Relaxed structures: ScVSe2Te2

In ScVSe2Te2, one Se atom in 8 was replaced by P, Sb or Bi. All runs used one cell of 24 atoms, in which the atoms and the lattice relaxed.

ScVSe2Te2 (P-6m2), spin-polarized, relaxed in PBE+D3(BJ) (VASP):
{"group": "P-6m2", "cell": {"a": 3.432, "c": 13.611}, "sites": [["Sc", "1d", "1/3", "2/3", 0.5], ["Se", "2h", "1/3", "2/3", 0.1143], ["Te", "2g", 0, 0, 0.3452], ["V", "1a", 0, 0, 0]]}

P substituting for Se in ScVSe2Te2 (P-6m2), 1 in 8, spin-polarized, relaxed in PBE+D3(BJ) (VASP):
{"group": "P3m1", "cell": {"a": 6.918, "c": 13.502}, "sites": [["P", "1a", 0, 0, 0.0721], ["Sc", "1a", 0, 0, 0.5012], ["Sc", "3d", 0.0002, 0.5001, 0.5009], ["Se", "1a", 0, 0, 0.9003], ["Se", "3d", 0.0009, 0.5005, 0.1188], ["Se", "3d", 0.0022, 0.5011, 0.8845], ["Te", "1b", "1/3", "2/3", 0.346], ["Te", "1b", "1/3", "2/3", 0.6555], ["Te", "3d", 0.3331, 0.1665, 0.3455], ["Te", "3d", 0.3338, 0.1669, 0.6562], ["V", "1b", "1/3", "2/3", 0.0023], ["V", "3d", 0.3645, 0.1822, 0.0016]]}

Sb substituting for Se in ScVSe2Te2 (P-6m2), 1 in 8, spin-polarized, relaxed in PBE+D3(BJ) (VASP):
{"group": "P3m1", "cell": {"a": 6.985, "c": 13.413}, "sites": [["Sb", "1a", 0, 0, 0.1162], ["Sc", "1a", 0, 0, 0.499], ["Sc", "3d", 0.0007, 0.5003, 0.4983], ["Se", "1a", 0, 0, 0.9169], ["Se", "3d", 0.0025, 0.5012, 0.8806], ["Se", "3d", 0.5002, 0.0004, 0.1167], ["Te", "1b", "1/3", "2/3", 0.3436], ["Te", "1b", "1/3", "2/3", 0.6534], ["Te", "3d", 0.3336, 0.1668, 0.3434], ["Te", "3d", 0.3337, 0.1669, 0.6537], ["V", "1b", "1/3", "2/3", 0.9989], ["V", "3d", 0.3739, 0.187, 0.998]]}

Bi substituting for Se in ScVSe2Te2 (P-6m2), 1 in 8, spin-polarized, relaxed in PBE+D3(BJ) (VASP):
{"group": "P3m1", "cell": {"a": 6.999, "c": 13.472}, "sites": [["Bi", "1a", 0, 0, 0.1281], ["Sc", "1a", 0, 0, 0.499], ["Sc", "3d", 0.0012, 0.5006, 0.4989], ["Se", "1a", 0, 0, 0.9215], ["Se", "3d", 0.0033, 0.5016, 0.8789], ["Se", "3d", 0.5004, 0.0008, 0.1145], ["Te", "1b", "1/3", "2/3", 0.3445], ["Te", "1b", "1/3", "2/3", 0.653], ["Te", "3d", 0.3335, 0.1667, 0.6531], ["Te", "3d", 0.3351, 0.1676, 0.3451], ["V", "1b", "1/3", "2/3", 0.9972], ["V", "3d", 0.3759, 0.1879, 0.995]]}
